Relaxed structures: NbIrSi

Films of NbIrSi with (001) faces were cut to different thicknesses. Each has the bulk's composition, and bare surfaces. The in-plane lattice was held at the bulk's, and all atoms relaxed.

The (001) surface of NbIrSi (Pnma), 3.6 Å film, relaxed in r2SCAN (VASP):
6
Lattice="6.4382 0 0 0 3.7904 0 0 0 15.5107" pbc="T T F"
Si 1.337 0.948 6.636
Nb 3.39 2.843 6.804
Ir 5.451 0.948 7.585
Ir 0.987 2.843 7.926
Nb 3.048 0.948 8.707
Si 5.101 2.843 8.875

The (001) surface of NbIrSi (Pnma), 7.3 Å film, relaxed in r2SCAN (VASP):
12
Lattice="6.4382 0 0 0 3.7904 0 0 0 19.1422" pbc="T T F"
Si 1.356 0.948 6.749
Nb 3.439 2.843 6.694
Ir 5.387 0.948 7.288
Ir 1 2.843 8.241
Si 5.068 2.843 8.695
Nb 3.064 0.948 8.92
Nb 6.283 0.948 10.222
Si 1.849 2.843 10.447
Ir 4.219 2.843 10.901
Ir 2.168 0.948 11.854
Si 4.575 0.948 12.393
Nb 0.22 2.843 12.448

The (001) surface of NbIrSi (Pnma), 10.9 Å film, relaxed in r2SCAN (VASP):
18
Lattice="6.4382 0 0 0 3.7904 0 0 0 22.7737" pbc="T T F"
Nb 3.365 2.843 6.675
Si 1.366 0.948 6.762
Ir 5.375 0.948 7.315
Ir 0.962 2.843 8.223
Si 5.026 2.843 8.673
Nb 3.025 0.948 8.963
Nb 6.309 0.948 10.186
Si 1.751 2.843 10.475
Ir 4.158 2.843 10.897
Ir 2.28 0.948 11.876
Si 4.687 0.948 12.299
Nb 0.13 2.843 12.588
Nb 3.414 2.843 13.81
Si 1.412 0.948 14.101
Ir 5.476 0.948 14.55
Ir 1.063 2.843 15.459
Si 5.072 2.843 16.012
Nb 3.073 0.948 16.099

The (001) surface of NbIrSi (Pnma), 14.5 Å film, relaxed in r2SCAN (VASP):
24
Lattice="6.4382 0 0 0 3.7904 0 0 0 26.4052" pbc="T T F"
Nb 3.374 2.843 6.665
Si 1.388 0.948 6.756
Ir 5.395 0.948 7.309
Ir 0.978 2.843 8.213
Si 5.04 2.843 8.667
Nb 3.043 0.948 8.959
Nb 6.325 0.948 10.165
Si 1.758 2.843 10.467
Ir 4.169 2.843 10.894
Ir 2.29 0.948 11.853
Si 4.705 0.948 12.279
Nb 0.166 2.843 12.623
Nb 3.385 2.843 13.782
Si 1.486 0.948 14.126
Ir 5.509 0.948 14.552
Ir 0.949 2.843 15.511
Si 4.977 2.843 15.938
Nb 3.105 0.948 16.24
Nb 6.262 0.948 17.446
Si 1.821 2.843 17.738
Ir 4.197 2.843 18.192
Ir 2.176 0.948 19.096
Si 4.608 0.948 19.649
Nb 0.154 2.843 19.74
